Relaxed structures: Cd6S3SeTe2

In Cd6S3SeTe2, every Cd atom was replaced by Mg, Zn or Hg. Each began in the structure of Cd6S3SeTe2, and the atoms and the lattice relaxed within its symmetry.

Hg6S3SeTe2 (P3m1), held on the lattice of Cd6S3SeTe2, relaxed in LDA (GPAW):
{"group": "P3m1", "cell": {"a": 4.24, "c": 20.851}, "sites": [["Hg", "1a", 0, 0, 0.3388], ["Hg", "1a", 0, 0, 0.6786], ["Hg", "1a", 0, 0, 0.9967], ["Hg", "1c", "2/3", "1/3", 0.1511], ["Hg", "1c", "2/3", "1/3", 0.4917], ["Hg", "1c", "2/3", "1/3", 0.8442], ["S", "1a", 0, 0, 0.1177], ["S", "1a", 0, 0, 0.4577], ["S", "1c", "2/3", "1/3", 0.9644], ["Se", "1a", 0, 0, 0.8021], ["Te", "1c", "2/3", "1/3", 0.2833], ["Te", "1c", "2/3", "1/3", 0.6236]]}
